Relaxed structures: Hf2ZrMoN4

Hydrostatic pressure was applied to Hf2ZrMoN4. The atoms and the lattice relaxed at each pressure.

Hf2ZrMoN4 (P3m1), at 2.5 GPa, relaxed in PBEsol (VASP):
{"group": "P3m1", "cell": {"a": 3.03, "c": 11.344}, "sites": [["Hf", "1a", 0, 0, 0.0016], ["Hf", "1a", 0, 0, 0.2528], ["Mo", "1a", 0, 0, 0.4991], ["N", "1b", "1/3", "2/3", 0.3751], ["N", "1b", "1/3", "2/3", 0.882], ["N", "1c", "2/3", "1/3", 0.1255], ["N", "1c", "2/3", "1/3", 0.6162], ["Zr", "1a", 0, 0, 0.7479]]}

Hf2ZrMoN4 (P3m1), at 5 GPa, relaxed in PBEsol (VASP):
{"group": "P3m1", "cell": {"a": 3.019, "c": 11.327}, "sites": [["Hf", "1a", 0, 0, 0.0015], ["Hf", "1a", 0, 0, 0.2527], ["Mo", "1a", 0, 0, 0.499], ["N", "1b", "1/3", "2/3", 0.3754], ["N", "1b", "1/3", "2/3", 0.8817], ["N", "1c", "2/3", "1/3", 0.1255], ["N", "1c", "2/3", "1/3", 0.6162], ["Zr", "1a", 0, 0, 0.7479]]}

Hf2ZrMoN4 (P3m1), at 7.5 GPa, relaxed in PBEsol (VASP):
{"group": "P3m1", "cell": {"a": 3.008, "c": 11.312}, "sites": [["Hf", "1a", 0, 0, 0.0015], ["Hf", "1a", 0, 0, 0.2526], ["Mo", "1a", 0, 0, 0.499], ["N", "1b", "1/3", "2/3", 0.3757], ["N", "1b", "1/3", "2/3", 0.8815], ["N", "1c", "2/3", "1/3", 0.1255], ["N", "1c", "2/3", "1/3", 0.6163], ["Zr", "1a", 0, 0, 0.7479]]}

Hf2ZrMoN4 (P3m1), at 10 GPa, relaxed in PBEsol (VASP):
{"group": "P3m1", "cell": {"a": 2.998, "c": 11.296}, "sites": [["Hf", "1a", 0, 0, 0.0014], ["Hf", "1a", 0, 0, 0.2525], ["Mo", "1a", 0, 0, 0.499], ["N", "1b", "1/3", "2/3", 0.376], ["N", "1b", "1/3", "2/3", 0.8813], ["N", "1c", "2/3", "1/3", 0.1255], ["N", "1c", "2/3", "1/3", 0.6163], ["Zr", "1a", 0, 0, 0.748]]}
